Relaxed structures: La2PI2

Sheets with different numbers of (0001) layers were taken from layered La2PI2, stacked as in the bulk. Indices refer to the conventional cell of the ordered crystal (P-3m1). Each sheet stands free in vacuum, and its atoms and in-plane lattice relaxed.

La2PI2 (P-3m1), relaxed in PBE+D3(BJ) (VASP):
{"group": "P-3m1", "cell": {"a": 4.277, "c": 10.802}, "sites": [["I", "2d", "1/3", "2/3", 0.3458], ["La", "2d", "1/3", "2/3", 0.8512], ["P", "1a", 0, 0, 0]]}

A sheet of La2PI2 (P-3m1), 1 layer, relaxed in PBE+D3(BJ) (VASP):
5
Lattice="4.2787 0 0 -2.1393 3.7054 0 0 0 20.471" pbc="T T F"
I 2.139 1.235 6.487
La 0 2.47 8.626
P 0 0 10.235
La 2.139 1.235 11.845
I 0 2.47 13.984

A sheet of La2PI2 (P-3m1), 2 layers, relaxed in PBE+D3(BJ) (VASP):
10
Lattice="4.2773 0 0 -2.1387 3.7043 0 0 0 31.2738" pbc="T T F"
I 2.139 1.235 6.481
La 0 2.47 8.621
P 0 0 10.229
La 2.139 1.235 11.838
I 0 2.47 13.967
I 2.139 1.235 17.307
La 0 2.47 19.436
P 0 0 21.044
La 2.139 1.235 22.653
I 0 2.47 24.792

A sheet of La2PI2 (P-3m1), 3 layers, relaxed in PBE+D3(BJ) (VASP):
15
Lattice="4.2769 0 0 -2.1384 3.7039 0 0 0 42.0767" pbc="T T F"
I 2.138 1.235 6.481
La 0 2.469 8.621
P 0 0 10.23
La 2.138 1.235 11.839
I 0 2.469 13.968
I 2.138 1.235 17.302
La 0 2.469 19.431
P 0 0 21.038
La 2.138 1.235 22.646
I 0 2.469 24.775
I 2.138 1.235 28.109
La 0 2.469 30.238
P 0 0 31.847
La 2.138 1.235 33.456
I 0 2.469 35.595
